Ta2Nb2SSe7 (Cm)

The starting structure is that of TaSe2 (R-3m), with 1/2 of the Ta replaced by Nb and 1/8 of the Se replaced by S in one ordered arrangement.

We optimised the atoms and lattice with plane-wave PBE+D3(BJ) in GPAW, keeping the symmetry.

Computing times, on virtual CPUs of a shared server
Method | k-points | One run
PBE+D3(BJ) (GPAW) | 6×6×5 | 2.1 min on 8 CPUs
One run is the wall time to compute the 12-atom cell from scratch, at fixed geometry with those k-points, plus any analysis of its bands, orbitals and charges, which differs between methods.

The density of states is a broadened average over interpolated bands, and can be 20% or more from the value at the Fermi level itself. The formation energy's elemental references include the S8 molecule.

The crystal is monoclinic (Cm). Its primitive cell in extended XYZ format, in Å:
12
Lattice="5.8999 -3.4065 0.0093 5.8999 3.4065 0.0093 -1.9567 0 6.2829" pbc="T T T"
S 9.822 0 1.546
Se 0.016 0 4.629
Se 3.923 0 1.706
Se 2.96 -1.703 4.608
Se 6.887 -1.706 1.713
Se 2.96 1.703 4.608
Se 6.887 1.706 1.713
Se 5.915 0 4.617
Nb 11.778 0 0.036
Nb 5.899 0 0.022
Ta 8.862 1.684 0.032
Ta 8.862 -1.684 0.032

Property | PBE+D3(BJ)
Formation energy (eV/atom) | −0.852
Volume per atom (Å³) | 21.06
Density of states within 0.4 eV of E_F (states/eV per atom) | 0.50

It has no band gap in PBE+D3(BJ), and the states at the Fermi level are mainly Nb d and Ta d.